Relaxed structures: Nb3Si

In Nb3Si, one Si atom in 8 was replaced by Ge, As or Sb. All runs used one cell of 32 atoms, in which the atoms and the lattice relaxed.

Nb3Si (Pm-3n), relaxed in r2SCAN+SOC:
{"group": "Pm-3n", "cell": {"a": 5.099}, "sites": [["Nb", "6d", 0, 0.25, 0.5], ["Si", "2a", 0, 0, 0]]}

Nb3Si (Pm-3n), relaxed in HSE06:
{"group": "Pm-3n", "cell": {"a": 5.08}, "sites": [["Nb", "6d", 0, 0.25, 0.5], ["Si", "2a", 0, 0, 0]]}

Nb3Si (Pm-3n), relaxed in HSE12s:
{"group": "Pm-3n", "cell": {"a": 5.077}, "sites": [["Nb", "6d", 0, 0.25, 0.5], ["Si", "2a", 0, 0, 0]]}

Ge substituting for Si in Nb3Si (Pm-3n), 1 in 8, relaxed in r2SCAN:
{"group": "Im-3", "cell": {"a": 10.21}, "sites": [["Ge", "2a", 0, 0, 0], ["Nb", "24g", 0, 0.126, 0.2523], ["Nb", "24g", 0, 0.3743, 0.2499], ["Si", "6b", 0, 0, 0.5], ["Si", "8c", 0.25, 0.25, 0.25]]}

Ge substituting for Si in Nb3Si (Pm-3n), 1 in 8, relaxed in PBEsol:
{"group": "Im-3", "cell": {"a": 10.135}, "sites": [["Ge", "2a", 0, 0, 0], ["Nb", "24g", 0, 0.1255, 0.2522], ["Nb", "24g", 0, 0.3746, 0.25], ["Si", "6b", 0, 0, 0.5], ["Si", "8c", 0.25, 0.25, 0.25]]}

Ge substituting for Si in Nb3Si (Pm-3n), 1 in 8, relaxed in r2SCAN+SOC:
{"group": "Im-3", "cell": {"a": 10.21}, "sites": [["Ge", "2a", 0, 0, 0], ["Nb", "24g", 0, 0.1261, 0.2523], ["Nb", "24g", 0, 0.3742, 0.2499], ["Si", "6b", 0, 0, 0.5], ["Si", "8c", 0.25, 0.25, 0.25]]}

Ge substituting for Si in Nb3Si (Pm-3n), 1 in 8, relaxed in HSE06:
{"group": "Im-3", "cell": {"a": 10.176}, "sites": [["Ge", "2a", 0, 0, 0], ["Nb", "24g", 0, 0.1273, 0.2521], ["Nb", "24g", 0, 0.3732, 0.25], ["Si", "6b", 0, 0, 0.5], ["Si", "8c", 0.25, 0.25, 0.25]]}

Ge substituting for Si in Nb3Si (Pm-3n), 1 in 8, relaxed in HSE12s:
{"group": "Im-3", "cell": {"a": 10.168}, "sites": [["Ge", "2a", 0, 0, 0], ["Nb", "24g", 0, 0.127, 0.2521], ["Nb", "24g", 0, 0.3734, 0.25], ["Si", "6b", 0, 0, 0.5], ["Si", "8c", 0.25, 0.25, 0.25]]}

As substituting for Si in Nb3Si (Pm-3n), 1 in 8, relaxed in r2SCAN:
{"group": "Im-3", "cell": {"a": 10.205}, "sites": [["As", "2a", 0, 0, 0], ["Nb", "24g", 0, 0.1258, 0.2518], ["Nb", "24g", 0, 0.3748, 0.2505], ["Si", "6b", 0, 0, 0.5], ["Si", "8c", 0.25, 0.25, 0.25]]}

As substituting for Si in Nb3Si (Pm-3n), 1 in 8, relaxed in PBEsol:
{"group": "Im-3", "cell": {"a": 10.13}, "sites": [["As", "2a", 0, 0, 0], ["Nb", "24g", 0, 0.1256, 0.2515], ["Nb", "24g", 0, 0.375, 0.2506], ["Si", "6b", 0, 0, 0.5], ["Si", "8c", 0.25, 0.25, 0.25]]}

As substituting for Si in Nb3Si (Pm-3n), 1 in 8, relaxed in r2SCAN+SOC:
{"group": "Im-3", "cell": {"a": 10.205}, "sites": [["As", "2a", 0, 0, 0], ["Nb", "24g", 0, 0.1259, 0.2518], ["Nb", "24g", 0, 0.3748, 0.2505], ["Si", "6b", 0, 0, 0.5], ["Si", "8c", 0.25, 0.25, 0.25]]}

As substituting for Si in Nb3Si (Pm-3n), 1 in 8, relaxed in HSE06:
{"group": "Im-3", "cell": {"a": 10.167}, "sites": [["As", "2a", 0, 0, 0], ["Nb", "24g", 0, 0.1267, 0.2515], ["Nb", "24g", 0, 0.3742, 0.2506], ["Si", "6b", 0, 0, 0.5], ["Si", "8c", 0.25, 0.25, 0.25]]}

As substituting for Si in Nb3Si (Pm-3n), 1 in 8, relaxed in HSE12s:
{"group": "Im-3", "cell": {"a": 10.16}, "sites": [["As", "2a", 0, 0, 0], ["Nb", "24g", 0, 0.1265, 0.2514], ["Nb", "24g", 0, 0.3743, 0.2505], ["Si", "6b", 0, 0, 0.5], ["Si", "8c", 0.25, 0.25, 0.25]]}

Sb substituting for Si in Nb3Si (Pm-3n), 1 in 8, relaxed in r2SCAN:
{"group": "Im-3", "cell": {"a": 10.248}, "sites": [["Nb", "24g", 0, 0.1269, 0.257], ["Nb", "24g", 0, 0.3751, 0.2492], ["Sb", "2a", 0, 0, 0], ["Si", "6b", 0, 0, 0.5], ["Si", "8c", 0.25, 0.25, 0.25]]}

Sb substituting for Si in Nb3Si (Pm-3n), 1 in 8, relaxed in PBEsol:
{"group": "Im-3", "cell": {"a": 10.172}, "sites": [["Nb", "24g", 0, 0.1267, 0.2568], ["Nb", "24g", 0, 0.375, 0.2494], ["Sb", "2a", 0, 0, 0], ["Si", "6b", 0, 0, 0.5], ["Si", "8c", 0.25, 0.25, 0.25]]}

Sb substituting for Si in Nb3Si (Pm-3n), 1 in 8, relaxed in r2SCAN+SOC:
{"group": "Im-3", "cell": {"a": 10.248}, "sites": [["Nb", "24g", 0, 0.127, 0.257], ["Nb", "24g", 0, 0.375, 0.2492], ["Sb", "2a", 0, 0, 0], ["Si", "6b", 0, 0, 0.5], ["Si", "8c", 0.25, 0.25, 0.25]]}

Sb substituting for Si in Nb3Si (Pm-3n), 1 in 8, relaxed in HSE06:
{"group": "Im-3", "cell": {"a": 10.21}, "sites": [["Nb", "24g", 0, 0.1276, 0.257], ["Nb", "24g", 0, 0.3749, 0.2489], ["Sb", "2a", 0, 0, 0], ["Si", "6b", 0, 0, 0.5], ["Si", "8c", 0.25, 0.25, 0.25]]}

Sb substituting for Si in Nb3Si (Pm-3n), 1 in 8, relaxed in HSE12s:
{"group": "Im-3", "cell": {"a": 10.203}, "sites": [["Nb", "24g", 0, 0.1274, 0.2569], ["Nb", "24g", 0, 0.375, 0.249], ["Sb", "2a", 0, 0, 0], ["Si", "6b", 0, 0, 0.5], ["Si", "8c", 0.25, 0.25, 0.25]]}
